Cs4AsF (R-3m)

Cs4AsF was built from Rb4AsF (R-3m; itself made from Li2S by substitution) by replacing Rb by Cs.

Structure relaxed by PBEsol in the program VASP. Relaxed separately: the machine-learned potential SevenNet-0.

Computing times, on virtual CPUs of a shared server
Method | k-points | One run
PBEsol (VASP) | 8×8×8 | 5.1 min on 2 CPUs
SevenNet-0 | n/a | under 1 s on 1 CPU
One run is the wall time to compute the 6-atom cell from scratch, at fixed geometry with those k-points, plus any analysis of its bands, orbitals and charges, which differs between methods.

A machine-learned potential finds that this structure, once disturbed, distorts and gains at least 68 meV per atom.

data_Cs4AsF
_symmetry_space_group_name_H-M 'R-3m'
_symmetry_Int_Tables_number 166
_cell_length_a 6.327
_cell_length_b 6.327
_cell_length_c 20.25
_cell_angle_alpha 90
_cell_angle_beta 90
_cell_angle_gamma 120
loop_
_atom_site_label
_atom_site_fract_x
_atom_site_fract_y
_atom_site_fract_z
F1 0 0 0.5
As1 0 0 0
Cs1 0 0 0.1743
Cs2 0 0 0.3676

At 0 K, SevenNet-0 finds it unstable, with imaginary vibration at the zone centre (down to 119i cm⁻¹).

Property | Method and value
Band gap (eV) | PBEsol gives 0.36
Formation energy (eV/atom) | PBEsol gives −0.969, SevenNet-0 gives −0.855
Volume per atom (Å³) | PBEsol gives 39.00, SevenNet-0 gives 39.51
Bulk modulus (GPa) | SevenNet-0 gives 25
Harmonic-mean electron mass (m_e) | PBEsol gives 0.192
Harmonic-mean hole mass (m_e) | PBEsol gives 1.35

In PBEsol the gap is indirect; the valence edge is mainly As p; the conduction edge is mainly Cs s and As s.